Relaxed structures: YPd

In YPd, a fraction x of the Y atoms was replaced by Sr. Every composition used one cell of 8 atoms with 4 of these sites, and the atoms and the lattice relaxed.

YPd (P21/m), relaxed in r2SCAN (VASP):
{"group": "P2_1/m", "cell": {"a": 3.744, "b": 4.553, "c": 5.571, "beta": 109.63}, "sites": [["Pd", "2e", 0.4151, 0.75, 0.8299], ["Y", "2e", 0.1372, 0.75, 0.2745]]}

YPd (started in P21/m), relaxed in PBEsol (VASP) (doubtful: it relaxed to a cell whose proportions differ from the given one's by over 8%):
{"group": "Cmcm", "cell": {"a": 3.68, "b": 10.398, "c": 4.511}, "sites": [["Pd", "4c", 0, 0.4154, 0.25], ["Y", "4c", 0, 0.1379, 0.25]]}

SrY3Pd4 (Cm), relaxed in PBEsol (VASP) (doubtful: it relaxed to a cell whose proportions differ from the given one's by over 8%):
{"group": "Cm", "cell": {"a": 7.582, "b": 8.936, "c": 5.647, "beta": 109.57}, "sites": [["Pd", "2a", 0.3079, 0, 0.8126], ["Pd", "2a", 0.3587, 0.5, 0.8475], ["Pd", "4b", 0.4138, 0.2452, 0.1593], ["Sr", "2a", 0.2, 0.5, 0.2876], ["Y", "2a", 0.1921, 0, 0.2748], ["Y", "4b", 0.0568, 0.258, 0.7294]]}

SrYPd2 (Pm), relaxed in r2SCAN (VASP):
{"group": "Pm", "cell": {"a": 3.923, "b": 4.482, "c": 5.961, "beta": 109.2}, "sites": [["Pd", "1a", 0.4306, 0, 0.8612], ["Pd", "1b", 0.5841, 0.5, 0.1682], ["Sr", "1b", 0.8561, 0.5, 0.7121], ["Y", "1a", 0.1292, 0, 0.2586]]}

SrYPd2 (started in Pm), relaxed in PBEsol (VASP) (doubtful: it relaxed to a cell whose proportions differ from the given one's by over 8%):
{"group": "Amm2", "cell": {"a": 4.448, "b": 3.862, "c": 11.088}, "sites": [["Pd", "2a", 0, 0, 0.5838], ["Pd", "2b", 0.5, 0, 0.4303], ["Sr", "2a", 0, 0, 0.8558], ["Y", "2b", 0.5, 0, 0.13]]}

Sr3YPd4 (Cm), relaxed in PBEsol (VASP) (doubtful: it relaxed to a cell whose proportions differ from the given one's by over 8%):
{"group": "Cm", "cell": {"a": 8.081, "b": 8.901, "c": 5.88, "beta": 109.92}, "sites": [["Pd", "2a", 0.1351, 0, 0.1167], ["Pd", "2a", 0.1848, 0.5, 0.1751], ["Pd", "4b", 0.0901, 0.26, 0.8458], ["Sr", "2a", 0.3001, 0, 0.7155], ["Sr", "4b", 0.4458, 0.242, 0.2829], ["Y", "2a", 0.3082, 0.5, 0.7353]]}

SrPd (P21/m), relaxed in r2SCAN (VASP):
{"group": "P2_1/m", "cell": {"a": 4.258, "b": 4.516, "c": 6.058, "beta": 110.55}, "sites": [["Pd", "2e", 0.4292, 0.25, 0.8588], ["Sr", "2e", 0.1392, 0.25, 0.2784]]}

SrPd (P21/m), relaxed in PBEsol (VASP) (doubtful: it relaxed to a cell whose proportions differ from the given one's by over 8%):
{"group": "P2_1/m", "cell": {"a": 4.213, "b": 4.457, "c": 5.97, "beta": 110.63}, "sites": [["Pd", "2e", 0.4297, 0.25, 0.8596], ["Sr", "2e", 0.1399, 0.25, 0.2798]]}
